Computed properties of Ga4TeSe2S (R3m)

The starting structure is that of GaSe (R3m), with 1/4 of the Se replaced by Te and 1/4 of the Se replaced by S in one ordered arrangement.

VASP relaxed the cell in PBE+D3(BJ), with PBE PAW potentials (S, Ga_d, Se, Te), a 450 eV cutoff, Gaussian smearing of 0.02 eV. A copy was also relaxed with the machine-learned potential PET-MAD-S 1.6+D3(BJ).

Computing times, on virtual CPUs of a shared server
Method | k-points | One run
PBE+D3(BJ) (VASP) | 7×7×7 | 3.2 min on 2 CPUs
PET-MAD-S 1.6+D3(BJ) | n/a | under 1 s on 1 CPU
One run is the wall time to compute the 8-atom cell from scratch, at fixed geometry with those k-points, plus any analysis of its bands, orbitals and charges, which differs between methods.

Spin-orbit coupling is left out of the properties listed below, though the crystal holds Te. The formation energy's elemental references include the S8 molecule.

The crystal is trigonal (R3m). Its primitive cell in extended XYZ format, in Å:
8
Lattice="-3.8143 0 0 -1.9071 3.3033 0 1.9071 1.1011 -15.8248" pbc="T T T"
S -1.907 3.303 -5.678
Ga -1.907 1.101 -14.522
Ga 0 2.202 -9.114
Ga -3.814 2.202 -6.664
Ga -1.907 3.303 -1.131
Se 0 2.202 -13.36
Se -1.907 3.303 -10.269
Te -1.907 1.101 -2.53

At 0 K, PBE+D3(BJ) finds no imaginary vibration at the zone centre.

Band gap (eV): PBE+D3(BJ) gives 0.38
Formation energy (eV/atom): PBE+D3(BJ) gives −0.499, PET-MAD-S 1.6+D3(BJ) gives −0.626
Volume per atom (Å³): PBE+D3(BJ) gives 24.92, PET-MAD-S 1.6+D3(BJ) gives 24.91
Bulk modulus (GPa): PET-MAD-S 1.6+D3(BJ) gives 31
Harmonic-mean electron mass (m_e): PBE+D3(BJ) gives 0.121
Harmonic-mean hole mass (m_e): PBE+D3(BJ) gives 0.28

In PBE+D3(BJ) the gap is direct; the valence edge is mainly Te p.